Relaxed structures: MnAlGe

Biaxial strain was applied to MnAlGe in the (110) plane. Positive strain is tensile. The atoms and the rest of the lattice relaxed, so that the only stress is the imposed one.

MnAlGe (P4/nmm), spin-polarized, relaxed in rev-vdW-DF2 (VASP):
{"group": "P4/nmm", "origin": 2, "cell": {"a": 3.887, "c": 5.866}, "sites": [["Al", "2c", 0.25, 0.25, 0.7093], ["Ge", "2c", 0.25, 0.25, 0.2769], ["Mn", "2a", 0.25, 0.75, 0]]}

MnAlGe (P4/nmm), spin-polarized, relaxed in HSE12 (our DFT code) (doubtful):
{"group": "P4/nmm", "origin": 2, "cell": {"a": 4.09, "c": 6.055}, "sites": [["Al", "2c", 0.25, 0.25, 0.692], ["Ge", "2c", 0.25, 0.25, 0.28], ["Mn", "2a", 0.25, 0.75, 0]]}

MnAlGe (P4/nmm), spin-polarized, relaxed in LDA (CP2K):
{"group": "P4/nmm", "origin": 2, "cell": {"a": 3.802, "c": 5.778}, "sites": [["Al", "2c", 0.25, 0.25, 0.7062], ["Ge", "2c", 0.25, 0.25, 0.2769], ["Mn", "2a", 0.25, 0.75, 0]]}

MnAlGe (P4/nmm), -2% biaxial strain in the (110) plane, spin-polarized, relaxed in r2SCAN (our DFT code):
{"group": "Cmme", "cell": {"a": 5.347, "b": 5.507, "c": 5.858}, "sites": [["Al", "4g", 0, 0.25, 0.2989], ["Ge", "4g", 0, 0.25, 0.7184], ["Mn", "4a", 0.25, 0, 0]]}

MnAlGe (P4/nmm), -2% biaxial strain in the (110) plane, spin-polarized, relaxed in PBEsol (our DFT code):
{"group": "Cmme", "cell": {"a": 5.333, "b": 5.52, "c": 5.71}, "sites": [["Al", "4g", 0, 0.25, 0.2927], ["Ge", "4g", 0, 0.25, 0.7267], ["Mn", "4a", 0.25, 0, 0]]}

MnAlGe (P4/nmm), -2% biaxial strain in the (110) plane, spin-polarized, relaxed in rev-vdW-DF2 (VASP):
{"group": "Cmme", "cell": {"a": 5.387, "b": 5.578, "c": 5.749}, "sites": [["Al", "4g", 0, 0.25, 0.2896], ["Ge", "4g", 0, 0.25, 0.7239], ["Mn", "4a", 0.25, 0, 0]]}

MnAlGe (P4/nmm), -2% biaxial strain in the (110) plane, spin-polarized, relaxed in r2SCAN+rVV10 (our DFT code):
{"group": "Cmme", "cell": {"a": 5.33, "b": 5.485, "c": 5.849}, "sites": [["Al", "4g", 0, 0.25, 0.2991], ["Ge", "4g", 0, 0.25, 0.7185], ["Mn", "4a", 0.25, 0, 0]]}

MnAlGe (P4/nmm), -2% biaxial strain in the (110) plane, spin-polarized, relaxed in HSE06 (our DFT code) (doubtful):
{"group": "Cmme", "cell": {"a": 5.603, "b": 5.792, "c": 5.947}, "sites": [["Al", "4g", 0, 0.25, 0.3038], ["Ge", "4g", 0, 0.25, 0.7195], ["Mn", "4a", 0.25, 0, 0]]}

MnAlGe (P4/nmm), -2% biaxial strain in the (110) plane, spin-polarized, relaxed in HSE12 (our DFT code) (doubtful):
{"group": "Cmme", "cell": {"a": 5.672, "b": 5.852, "c": 5.933}, "sites": [["Al", "4g", 0, 0.25, 0.3057], ["Ge", "4g", 0, 0.25, 0.7206], ["Mn", "4a", 0.25, 0, 0]]}

MnAlGe (P4/nmm), -2% biaxial strain in the (110) plane, spin-polarized, relaxed in LDA (CP2K):
{"group": "Cmme", "cell": {"a": 5.269, "b": 5.462, "c": 5.663}, "sites": [["Al", "4g", 0, 0.25, 0.2918], ["Ge", "4g", 0, 0.25, 0.7246], ["Mn", "4a", 0.25, 0, 0]]}

MnAlGe (P4/nmm), -1% biaxial strain in the (110) plane, spin-polarized, relaxed in r2SCAN (our DFT code):
{"group": "Cmme", "cell": {"a": 5.402, "b": 5.481, "c": 5.918}, "sites": [["Al", "4g", 0, 0.25, 0.2994], ["Ge", "4g", 0, 0.25, 0.7182], ["Mn", "4a", 0.25, 0, 0]]}

MnAlGe (P4/nmm), -1% biaxial strain in the (110) plane, spin-polarized, relaxed in PBEsol (our DFT code):
{"group": "Cmme", "cell": {"a": 5.387, "b": 5.476, "c": 5.769}, "sites": [["Al", "4g", 0, 0.25, 0.2934], ["Ge", "4g", 0, 0.25, 0.7262], ["Mn", "4a", 0.25, 0, 0]]}

MnAlGe (P4/nmm), -1% biaxial strain in the (110) plane, spin-polarized, relaxed in rev-vdW-DF2 (VASP):
{"group": "Cmme", "cell": {"a": 5.442, "b": 5.532, "c": 5.808}, "sites": [["Al", "4g", 0, 0.25, 0.2903], ["Ge", "4g", 0, 0.25, 0.7233], ["Mn", "4a", 0.25, 0, 0]]}

MnAlGe (P4/nmm), -1% biaxial strain in the (110) plane, spin-polarized, relaxed in r2SCAN+rVV10 (our DFT code):
{"group": "Cmme", "cell": {"a": 5.384, "b": 5.462, "c": 5.908}, "sites": [["Al", "4g", 0, 0.25, 0.2997], ["Ge", "4g", 0, 0.25, 0.7183], ["Mn", "4a", 0.25, 0, 0]]}

MnAlGe (P4/nmm), -1% biaxial strain in the (110) plane, spin-polarized, relaxed in HSE06 (our DFT code) (doubtful):
{"group": "Cmme", "cell": {"a": 5.661, "b": 5.753, "c": 6.007}, "sites": [["Al", "4g", 0, 0.25, 0.3046], ["Ge", "4g", 0, 0.25, 0.7191], ["Mn", "4a", 0.25, 0, 0]]}

MnAlGe (P4/nmm), -1% biaxial strain in the (110) plane, spin-polarized, relaxed in HSE12 (our DFT code) (doubtful):
{"group": "Cmme", "cell": {"a": 5.73, "b": 5.816, "c": 5.994}, "sites": [["Al", "4g", 0, 0.25, 0.307], ["Ge", "4g", 0, 0.25, 0.7203], ["Mn", "4a", 0.25, 0, 0]]}

MnAlGe (P4/nmm), -1% biaxial strain in the (110) plane, spin-polarized, relaxed in LDA (CP2K):
{"group": "Cmme", "cell": {"a": 5.323, "b": 5.413, "c": 5.721}, "sites": [["Al", "4g", 0, 0.25, 0.2928], ["Ge", "4g", 0, 0.25, 0.7237], ["Mn", "4a", 0.25, 0, 0]]}

MnAlGe (P4/nmm), +1% biaxial strain in the (110) plane, spin-polarized, relaxed in r2SCAN (our DFT code):
{"group": "Cmme", "cell": {"a": 5.437, "b": 5.511, "c": 6.037}, "sites": [["Al", "4g", 0, 0.25, 0.7], ["Ge", "4g", 0, 0.25, 0.2819], ["Mn", "4a", 0.25, 0, 0]]}

MnAlGe (P4/nmm), +1% biaxial strain in the (110) plane, spin-polarized, relaxed in PBEsol (our DFT code):
{"group": "Cmme", "cell": {"a": 5.412, "b": 5.496, "c": 5.885}, "sites": [["Al", "4g", 0, 0.25, 0.7057], ["Ge", "4g", 0, 0.25, 0.2739], ["Mn", "4a", 0.25, 0, 0]]}

MnAlGe (P4/nmm), +1% biaxial strain in the (110) plane, spin-polarized, relaxed in rev-vdW-DF2 (VASP):
{"group": "Cmme", "cell": {"a": 5.467, "b": 5.552, "c": 5.925}, "sites": [["Al", "4g", 0, 0.25, 0.7088], ["Ge", "4g", 0, 0.25, 0.2772], ["Mn", "4a", 0.25, 0, 0]]}

MnAlGe (P4/nmm), +1% biaxial strain in the (110) plane, spin-polarized, relaxed in r2SCAN+rVV10 (our DFT code):
{"group": "Cmme", "cell": {"a": 5.417, "b": 5.493, "c": 6.028}, "sites": [["Al", "4g", 0, 0.25, 0.6996], ["Ge", "4g", 0, 0.25, 0.2818], ["Mn", "4a", 0.25, 0, 0]]}

MnAlGe (P4/nmm), +1% biaxial strain in the (110) plane, spin-polarized, relaxed in HSE06 (our DFT code) (doubtful):
{"group": "Cmme", "cell": {"a": 5.685, "b": 5.775, "c": 6.129}, "sites": [["Al", "4g", 0, 0.25, 0.6937], ["Ge", "4g", 0, 0.25, 0.2815], ["Mn", "4a", 0.25, 0, 0]]}

MnAlGe (P4/nmm), +1% biaxial strain in the (110) plane, spin-polarized, relaxed in HSE12 (our DFT code) (doubtful):
{"group": "Cmme", "cell": {"a": 5.748, "b": 5.846, "c": 6.115}, "sites": [["Al", "4g", 0, 0.25, 0.691], ["Ge", "4g", 0, 0.25, 0.2802], ["Mn", "4a", 0.25, 0, 0]]}

MnAlGe (P4/nmm), +1% biaxial strain in the (110) plane, spin-polarized, relaxed in LDA (CP2K):
{"group": "Cmme", "cell": {"a": 5.349, "b": 5.431, "c": 5.836}, "sites": [["Al", "4g", 0, 0.25, 0.7055], ["Ge", "4g", 0, 0.25, 0.2772], ["Mn", "4a", 0.25, 0, 0]]}

MnAlGe (P4/nmm), +2% biaxial strain in the (110) plane, spin-polarized, relaxed in r2SCAN (our DFT code):
{"group": "Cmme", "cell": {"a": 5.423, "b": 5.566, "c": 6.097}, "sites": [["Al", "4g", 0, 0.25, 0.6995], ["Ge", "4g", 0, 0.25, 0.282], ["Mn", "4a", 0.25, 0, 0]]}

MnAlGe (P4/nmm), +2% biaxial strain in the (110) plane, spin-polarized, relaxed in PBEsol (our DFT code):
{"group": "Cmme", "cell": {"a": 5.386, "b": 5.551, "c": 5.943}, "sites": [["Al", "4g", 0, 0.25, 0.7051], ["Ge", "4g", 0, 0.25, 0.2741], ["Mn", "4a", 0.25, 0, 0]]}

MnAlGe (P4/nmm), +2% biaxial strain in the (110) plane, spin-polarized, relaxed in rev-vdW-DF2 (VASP):
{"group": "Cmme", "cell": {"a": 5.442, "b": 5.607, "c": 5.984}, "sites": [["Al", "4g", 0, 0.25, 0.7078], ["Ge", "4g", 0, 0.25, 0.2779], ["Mn", "4a", 0.25, 0, 0]]}

MnAlGe (P4/nmm), +2% biaxial strain in the (110) plane, spin-polarized, relaxed in r2SCAN+rVV10 (our DFT code):
{"group": "Cmme", "cell": {"a": 5.403, "b": 5.547, "c": 6.087}, "sites": [["Al", "4g", 0, 0.25, 0.6992], ["Ge", "4g", 0, 0.25, 0.2819], ["Mn", "4a", 0.25, 0, 0]]}

MnAlGe (P4/nmm), +2% biaxial strain in the (110) plane, spin-polarized, relaxed in HSE06 (our DFT code) (doubtful):
{"group": "Cmme", "cell": {"a": 5.658, "b": 5.832, "c": 6.189}, "sites": [["Al", "4g", 0, 0.25, 0.6928], ["Ge", "4g", 0, 0.25, 0.2816], ["Mn", "4a", 0.25, 0, 0]]}

MnAlGe (P4/nmm), +2% biaxial strain in the (110) plane, spin-polarized, relaxed in HSE12 (our DFT code) (doubtful):
{"group": "Cmme", "cell": {"a": 5.746, "b": 5.904, "c": 6.175}, "sites": [["Al", "4g", 0, 0.25, 0.6891], ["Ge", "4g", 0, 0.25, 0.2831], ["Mn", "4a", 0.25, 0, 0]]}

MnAlGe (P4/nmm), +2% biaxial strain in the (110) plane, spin-polarized, relaxed in LDA (CP2K):
{"group": "Cmme", "cell": {"a": 5.325, "b": 5.484, "c": 5.894}, "sites": [["Al", "4g", 0, 0.25, 0.7049], ["Ge", "4g", 0, 0.25, 0.2771], ["Mn", "4a", 0.25, 0, 0]]}

MnAlGe (P4/nmm), +2% biaxial strain in the (110) plane, other dimensions held, spin-polarized, relaxed in r2SCAN (our DFT code):
{"group": "Cmme", "cell": {"a": 5.457, "b": 5.566, "c": 6.097}, "sites": [["Al", "4g", 0, 0.25, 0.6997], ["Ge", "4g", 0, 0.25, 0.2819], ["Mn", "4a", 0.25, 0, 0]]}

MnAlGe (P4/nmm), +2% biaxial strain in the (110) plane, other dimensions held, spin-polarized, relaxed in PBEsol (our DFT code):
{"group": "Cmme", "cell": {"a": 5.442, "b": 5.551, "c": 5.943}, "sites": [["Al", "4g", 0, 0.25, 0.7056], ["Ge", "4g", 0, 0.25, 0.2738], ["Mn", "4a", 0.25, 0, 0]]}

MnAlGe (P4/nmm), +2% biaxial strain in the (110) plane, other dimensions held, spin-polarized, relaxed in rev-vdW-DF2 (VASP):
{"group": "Cmme", "cell": {"a": 5.497, "b": 5.607, "c": 5.984}, "sites": [["Al", "4g", 0, 0.25, 0.7082], ["Ge", "4g", 0, 0.25, 0.2779], ["Mn", "4a", 0.25, 0, 0]]}

MnAlGe (P4/nmm), +2% biaxial strain in the (110) plane, other dimensions held, spin-polarized, relaxed in r2SCAN+rVV10 (our DFT code):
{"group": "Cmme", "cell": {"a": 5.438, "b": 5.547, "c": 6.087}, "sites": [["Al", "4g", 0, 0.25, 0.6995], ["Ge", "4g", 0, 0.25, 0.2818], ["Mn", "4a", 0.25, 0, 0]]}

MnAlGe (P4/nmm), +2% biaxial strain in the (110) plane, other dimensions held, spin-polarized, relaxed in HSE06 (our DFT code) (doubtful):
{"group": "Cmme", "cell": {"a": 5.718, "b": 5.832, "c": 6.189}, "sites": [["Al", "4g", 0, 0.25, 0.6928], ["Ge", "4g", 0, 0.25, 0.2811], ["Mn", "4a", 0.25, 0, 0]]}

MnAlGe (P4/nmm), +2% biaxial strain in the (110) plane, other dimensions held, spin-polarized, relaxed in HSE12 (our DFT code) (doubtful):
{"group": "Cmme", "cell": {"a": 5.788, "b": 5.904, "c": 6.175}, "sites": [["Al", "4g", 0, 0.25, 0.6893], ["Ge", "4g", 0, 0.25, 0.2827], ["Mn", "4a", 0.25, 0, 0]]}

MnAlGe (P4/nmm), +2% biaxial strain in the (110) plane, other dimensions held, spin-polarized, relaxed in LDA (CP2K):
{"group": "Cmme", "cell": {"a": 5.377, "b": 5.484, "c": 5.894}, "sites": [["Al", "4g", 0, 0.25, 0.7053], ["Ge", "4g", 0, 0.25, 0.277], ["Mn", "4a", 0.25, 0, 0]]}
